Relaxed structures: Ga7P3Sb4

A uniaxial stress strained Ga7P3Sb4 along [0001]. Positive strain is tensile. Indices refer to the conventional cell of the ordered crystal (R3m). On the cubic axes of the simpler crystal in which P and Sb aren't told apart, [0001] is of the type <111>. The atoms and the rest of the lattice relaxed, so that the only stress is the imposed one.

Ga7P3Sb4 (R3m), relaxed in BLYP+D3(BJ) (SIESTA):
{"group": "R3m", "cell": {"a": 4.161, "c": 71.35}, "sites": [["Ga", "3a", 0, 0, 0.1429], ["Ga", "3a", 0, 0, 0.2799], ["Ga", "3a", 0, 0, 0.4333], ["Ga", "3a", 0, 0, 0.5702], ["Ga", "3a", 0, 0, 0.7157], ["Ga", "3a", 0, 0, 0.8607], ["Ga", "3a", 0, 0, 0.9979], ["P", "3a", 0, 0, 0.4666], ["P", "3a", 0, 0, 0.6038], ["P", "3a", 0, 0, 0.8939], ["Sb", "3a", 0, 0, 0.035], ["Sb", "3a", 0, 0, 0.1801], ["Sb", "3a", 0, 0, 0.3174], ["Sb", "3a", 0, 0, 0.7526]]}

Ga7P3Sb4 (R3m), -1% uniaxial strain along [0001], relaxed in PBEsol (VASP):
{"group": "R3m", "cell": {"a": 4.131, "c": 70.07}, "sites": [["Ga", "3a", 0, 0, 0.0023], ["Ga", "3a", 0, 0, 0.1393], ["Ga", "3a", 0, 0, 0.2845], ["Ga", "3a", 0, 0, 0.4298], ["Ga", "3a", 0, 0, 0.5666], ["Ga", "3a", 0, 0, 0.7203], ["Ga", "3a", 0, 0, 0.8572], ["P", "3a", 0, 0, 0.1059], ["P", "3a", 0, 0, 0.3962], ["P", "3a", 0, 0, 0.5333], ["Sb", "3a", 0, 0, 0.2473], ["Sb", "3a", 0, 0, 0.6827], ["Sb", "3a", 0, 0, 0.8197], ["Sb", "3a", 0, 0, 0.965]]}

Ga7P3Sb4 (R3m), -1% uniaxial strain along [0001], relaxed in BLYP+D3(BJ) (SIESTA):
{"group": "R3m", "cell": {"a": 4.169, "c": 70.642}, "sites": [["Ga", "3a", 0, 0, 0.0022], ["Ga", "3a", 0, 0, 0.1394], ["Ga", "3a", 0, 0, 0.2845], ["Ga", "3a", 0, 0, 0.4298], ["Ga", "3a", 0, 0, 0.5668], ["Ga", "3a", 0, 0, 0.7201], ["Ga", "3a", 0, 0, 0.8572], ["P", "3a", 0, 0, 0.106], ["P", "3a", 0, 0, 0.396], ["P", "3a", 0, 0, 0.5333], ["Sb", "3a", 0, 0, 0.2473], ["Sb", "3a", 0, 0, 0.6825], ["Sb", "3a", 0, 0, 0.8198], ["Sb", "3a", 0, 0, 0.965]]}

Ga7P3Sb4 (R3m), +1% uniaxial strain along [0001], relaxed in PBEsol (VASP):
{"group": "R3m", "cell": {"a": 4.114, "c": 71.486}, "sites": [["Ga", "3a", 0, 0, 0.0021], ["Ga", "3a", 0, 0, 0.1391], ["Ga", "3a", 0, 0, 0.2842], ["Ga", "3a", 0, 0, 0.4297], ["Ga", "3a", 0, 0, 0.5664], ["Ga", "3a", 0, 0, 0.7202], ["Ga", "3a", 0, 0, 0.857], ["P", "3a", 0, 0, 0.1061], ["P", "3a", 0, 0, 0.3964], ["P", "3a", 0, 0, 0.5335], ["Sb", "3a", 0, 0, 0.2474], ["Sb", "3a", 0, 0, 0.6828], ["Sb", "3a", 0, 0, 0.8199], ["Sb", "3a", 0, 0, 0.9651]]}

Ga7P3Sb4 (R3m), +1% uniaxial strain along [0001], relaxed in BLYP+D3(BJ) (SIESTA):
{"group": "R3m", "cell": {"a": 4.154, "c": 72.07}, "sites": [["Ga", "3a", 0, 0, 0.002], ["Ga", "3a", 0, 0, 0.1393], ["Ga", "3a", 0, 0, 0.2843], ["Ga", "3a", 0, 0, 0.4297], ["Ga", "3a", 0, 0, 0.5666], ["Ga", "3a", 0, 0, 0.72], ["Ga", "3a", 0, 0, 0.857], ["P", "3a", 0, 0, 0.1062], ["P", "3a", 0, 0, 0.3963], ["P", "3a", 0, 0, 0.5335], ["Sb", "3a", 0, 0, 0.2475], ["Sb", "3a", 0, 0, 0.6827], ["Sb", "3a", 0, 0, 0.8199], ["Sb", "3a", 0, 0, 0.9651]]}

Ga7P3Sb4 (R3m), +2% uniaxial strain along [0001], relaxed in PBEsol (VASP):
{"group": "R3m", "cell": {"a": 4.106, "c": 72.193}, "sites": [["Ga", "3a", 0, 0, 0.143], ["Ga", "3a", 0, 0, 0.2798], ["Ga", "3a", 0, 0, 0.4336], ["Ga", "3a", 0, 0, 0.5703], ["Ga", "3a", 0, 0, 0.7158], ["Ga", "3a", 0, 0, 0.861], ["Ga", "3a", 0, 0, 0.998], ["P", "3a", 0, 0, 0.4665], ["P", "3a", 0, 0, 0.6035], ["P", "3a", 0, 0, 0.8938], ["Sb", "3a", 0, 0, 0.0348], ["Sb", "3a", 0, 0, 0.1801], ["Sb", "3a", 0, 0, 0.3171], ["Sb", "3a", 0, 0, 0.7526]]}

Ga7P3Sb4 (R3m), +2% uniaxial strain along [0001], relaxed in BLYP+D3(BJ) (SIESTA):
{"group": "R3m", "cell": {"a": 4.147, "c": 72.783}, "sites": [["Ga", "3a", 0, 0, 0.143], ["Ga", "3a", 0, 0, 0.2801], ["Ga", "3a", 0, 0, 0.4334], ["Ga", "3a", 0, 0, 0.5703], ["Ga", "3a", 0, 0, 0.7158], ["Ga", "3a", 0, 0, 0.8608], ["Ga", "3a", 0, 0, 0.9981], ["P", "3a", 0, 0, 0.4664], ["P", "3a", 0, 0, 0.6037], ["P", "3a", 0, 0, 0.8937], ["Sb", "3a", 0, 0, 0.0349], ["Sb", "3a", 0, 0, 0.18], ["Sb", "3a", 0, 0, 0.3173], ["Sb", "3a", 0, 0, 0.7525]]}

Ga7P3Sb4 (R3m), +2% uniaxial strain along [0001], other dimensions held, relaxed in PBEsol (VASP):
{"group": "R3m", "cell": {"a": 4.122, "c": 72.193}, "sites": [["Ga", "3a", 0, 0, 0.143], ["Ga", "3a", 0, 0, 0.2798], ["Ga", "3a", 0, 0, 0.4336], ["Ga", "3a", 0, 0, 0.5703], ["Ga", "3a", 0, 0, 0.7158], ["Ga", "3a", 0, 0, 0.8609], ["Ga", "3a", 0, 0, 0.9979], ["P", "3a", 0, 0, 0.4664], ["P", "3a", 0, 0, 0.6035], ["P", "3a", 0, 0, 0.8938], ["Sb", "3a", 0, 0, 0.0349], ["Sb", "3a", 0, 0, 0.1801], ["Sb", "3a", 0, 0, 0.3172], ["Sb", "3a", 0, 0, 0.7526]]}

Ga7P3Sb4 (R3m), +2% uniaxial strain along [0001], other dimensions held, relaxed in BLYP+D3(BJ) (SIESTA):
{"group": "R3m", "cell": {"a": 4.161, "c": 72.783}, "sites": [["Ga", "3a", 0, 0, 0.143], ["Ga", "3a", 0, 0, 0.2801], ["Ga", "3a", 0, 0, 0.4334], ["Ga", "3a", 0, 0, 0.5703], ["Ga", "3a", 0, 0, 0.7158], ["Ga", "3a", 0, 0, 0.8607], ["Ga", "3a", 0, 0, 0.9981], ["P", "3a", 0, 0, 0.4664], ["P", "3a", 0, 0, 0.6037], ["P", "3a", 0, 0, 0.8937], ["Sb", "3a", 0, 0, 0.0349], ["Sb", "3a", 0, 0, 0.18], ["Sb", "3a", 0, 0, 0.3173], ["Sb", "3a", 0, 0, 0.7525]]}
